SrCa2CuSi2O8 (P-3m1)

SrCa2CuSi2O8 was built from BaCa2MgSi2O8 (P-3m1) by replacing Mg by Cu, then replacing Ba by Sr.

The geometry is from r2SCAN (VASP, 520 eV cutoff) under symmetry constraints. Values from PBEsol (VASP) and the machine-learned potential MACE-MPA-0 follow a separate relaxation.

Computing times, on virtual CPUs of a shared Intel Xeon server
Method | k-points | One run
r2SCAN (VASP) | 7×7×5 | not given
PBEsol (VASP) | 7×7×5 | not given
MVS (VASP) | 7×7×5 | not given
revTPSS (VASP) | 7×7×5 | not given
HSE06 (VASP) | 4×4×3 | not given
MACE-MPA-0 | n/a | under 1 s on 1 CPU
PBEsol+DMFT (w2dynamics) | 8×8×6 | 13 min on 8 CPUs
One run is the wall time to compute the 14-atom cell from scratch, at fixed geometry with those k-points, plus any analysis of its bands, orbitals and charges, which differs between methods. DMFT's k-points and times are for primitive cells, which can have fewer atoms, and one run covers its bands and all the iterations of its loop.

A machine-learned potential finds that this structure, once disturbed, distorts and gains at least 73 meV per atom. r2SCAN often misses the gap of magnetic compounds like this one. Optical values are for the mean permittivity over polarisations, from direct transitions, broadened by 0.1 eV or more, and lack excitons, local fields and phonons. They have a k-mesh of their own (10×10×8), which can leave them a few per cent off. In tests on transparent crystals, the index at 589 nm was typically 11% too high in PBEsol and 6% too high in r2SCAN. Where d or f shells are partly filled, semilocal DFT can put their empty levels several eV too low, or make an insulator a metal, and the spectrum is then far off. The spins were started parallel, and another order may lie lower.

The crystal is trigonal (P-3m1). Its primitive cell in fractional coordinates:
a, b, c = 5.384, 5.384, 6.707 Å; α, β, γ = 90°, 90°, 120°
O 0.3333 0.6667 0.0247
O 0.6667 0.3333 0.9753
O 0.1732 0.8268 0.6872
O 0.8268 0.1732 0.3128
O 0.1732 0.3464 0.6872
O 0.8268 0.6536 0.3128
O 0.6536 0.8268 0.6872
O 0.3464 0.1732 0.3128
Cu 0 0 0.5
Si 0.3333 0.6667 0.7868
Si 0.6667 0.3333 0.2132
Ca 0.3333 0.6667 0.3506
Ca 0.6667 0.3333 0.6494
Sr 0 0 0

At 0 K, MACE-MPA-0 finds it unstable, with imaginary vibration at the zone centre (down to 164i cm⁻¹).

Property | Method and value
Formation energy (eV/atom) | r2SCAN gives −2.870, PBEsol gives −2.677, MACE-MPA-0 gives −2.725
Spin moment per atom (μB) | r2SCAN gives 0.07, PBEsol gives 0.07
Volume per atom (Å³) | r2SCAN gives 12.03, PBEsol gives 11.92, MACE-MPA-0 gives 12.45
Reflectance at 589 nm (%) | r2SCAN gives 9.9, PBEsol gives 10.7

It has no band gap in r2SCAN, and the states at the Fermi level are mainly Cu d. Dynamical mean-field theory (PBEsol+DMFT in w2dynamics; U = 9.4 eV and J = 0.98 eV on Cu d; a static U of 8 eV on O p) describes the paramagnet at 600 K. Such results depend on U and J. The paramagnet is an insulator, but the Monte Carlo doesn't settle the size of its gap. It has unscreened d moments of up to 0.9 μB.